Relaxed structures: HfC

One point defect at a time was put into strained HfC: C vacancy; Hf vacancy. The perfect cell has 32 atoms. Its lattice was held, and the atoms relaxed.

A neutral C vacancy in HfC (I4/mmm), under +1% of biaxial strain in the (001) plane, 32-atom cell, relaxed in PBEsol (Quantum ESPRESSO):
{"group": "I4/mmm", "cell": {"a": 9.302, "c": 9.184}, "sites": [["C", "2a", 0, 0, 0], ["C", "4c", 0, 0.5, 0], ["C", "8h", 0.2491, 0.2491, 0.5], ["C", "16n", 0, 0.2489, 0.2511], ["Hf", "4d", 0, 0.5, 0.25], ["Hf", "4e", 0, 0, 0.2423], ["Hf", "8f", 0.25, 0.25, 0.25], ["Hf", "8i", 0, 0.2498, 0], ["Hf", "8j", 0, 0.2591, 0.5]]}

A neutral Hf vacancy in HfC (I4/mmm), under +1% of biaxial strain in the (001) plane, 32-atom cell, relaxed in PBEsol (Quantum ESPRESSO):
{"group": "I4/mmm", "cell": {"a": 9.302, "c": 9.184}, "sites": [["C", "4d", 0, 0.5, 0.25], ["C", "4e", 0, 0, 0.2596], ["C", "8f", 0.25, 0.25, 0.25], ["C", "8i", 0, 0.2612, 0], ["C", "8j", 0, 0.2498, 0.5], ["Hf", "2b", 0, 0, 0.5], ["Hf", "4c", 0, 0.5, 0], ["Hf", "8h", 0.2482, 0.2482, 0], ["Hf", "16n", 0, 0.248, 0.2479]]}
